Relaxed structures: Ag

In pure Ag, one Ag atom in 36 was replaced by Mn, In or Pb. All runs used one cell of 36 atoms, in which the atoms and the lattice relaxed.

Ag (P63/mmc), relaxed in PBEsol:
{"group": "P6_3/mmc", "cell": {"a": 2.866, "c": 4.704}, "sites": [["Ag", "2c", "1/3", "2/3", 0.25]]}

Mn substituting for Ag in Ag (P63/mmc), 1 in 36, spin-polarized, relaxed in PBEsol:
{"group": "P-6m2", "cell": {"a": 8.583, "c": 9.407}, "sites": [["Ag", "1b", 0, 0, 0.5], ["Ag", "1c", "1/3", "2/3", 0], ["Ag", "1d", "1/3", "2/3", 0.5], ["Ag", "1e", "2/3", "1/3", 0], ["Ag", "1f", "2/3", "1/3", 0.5], ["Ag", "6l", 0.3314, 0.0003, 0], ["Ag", "6m", 0.0004, 0.3334, 0.5], ["Ag", "6n", 0.1104, 0.2209, 0.248], ["Ag", "6n", 0.1112, 0.5556, 0.2496], ["Ag", "6n", 0.4445, 0.2223, 0.2501], ["Mn", "1a", 0, 0, 0]]}

In substituting for Ag in Ag (P63/mmc), 1 in 36, relaxed in PBEsol:
{"group": "P-6m2", "cell": {"a": 8.617, "c": 9.413}, "sites": [["Ag", "1b", 0, 0, 0.5], ["Ag", "1c", "1/3", "2/3", 0], ["Ag", "1d", "1/3", "2/3", 0.5], ["Ag", "1e", "2/3", "1/3", 0], ["Ag", "1f", "2/3", "1/3", 0.5], ["Ag", "6l", 0.0002, 0.3357, 0], ["Ag", "6m", 0.3336, 0.0001, 0.5], ["Ag", "6n", 0.1111, 0.5556, 0.2504], ["Ag", "6n", 0.1119, 0.2238, 0.2515], ["Ag", "6n", 0.4449, 0.2224, 0.2501], ["In", "1a", 0, 0, 0]]}

Pb substituting for Ag in Ag (P63/mmc), 1 in 36, relaxed in PBEsol:
{"group": "P-6m2", "cell": {"a": 8.641, "c": 9.431}, "sites": [["Ag", "1b", 0, 0, 0.5], ["Ag", "1c", "1/3", "2/3", 0], ["Ag", "1d", "1/3", "2/3", 0.5], ["Ag", "1e", "2/3", "1/3", 0], ["Ag", "1f", "2/3", "1/3", 0.5], ["Ag", "6l", 0.0007, 0.339, 0], ["Ag", "6m", 0.335, 0.0011, 0.5], ["Ag", "6n", 0.1113, 0.5556, 0.251], ["Ag", "6n", 0.1134, 0.2268, 0.2559], ["Ag", "6n", 0.4447, 0.2224, 0.25], ["Pb", "1a", 0, 0, 0]]}
